Relaxed structures: Mg2La

In Mg2La, every Mg atom was replaced by Al or Pt. Each began in the structure of Mg2La, and the atoms and the lattice relaxed within its symmetry.

Pt2La (Fd-3m), relaxed in PBEsol (Quantum ESPRESSO):
{"group": "Fd-3m", "origin": 2, "cell": {"a": 7.744}, "sites": [["La", "8b", 0.125, 0.125, 0.625], ["Pt", "16c", 0, 0, 0]]}

Al2La (Fd-3m), held on the lattice of Mg2La, relaxed in PBEsol (Quantum ESPRESSO):
{"group": "Fd-3m", "origin": 2, "cell": {"a": 8.676}, "sites": [["Al", "16c", 0, 0, 0], ["La", "8b", 0.125, 0.125, 0.625]]}

Al2La (Fd-3m), held on the lattice of Mg2La, relaxed in r2SCAN (VASP):
{"group": "Fd-3m", "origin": 2, "cell": {"a": 8.78}, "sites": [["Al", "16c", 0, 0, 0], ["La", "8b", 0.125, 0.125, 0.625]]}

Al2La (Fd-3m), held on the lattice of Mg2La, relaxed in PBE (SIESTA):
{"group": "Fd-3m", "origin": 2, "cell": {"a": 8.776}, "sites": [["Al", "16c", 0, 0, 0], ["La", "8b", 0.125, 0.125, 0.625]]}
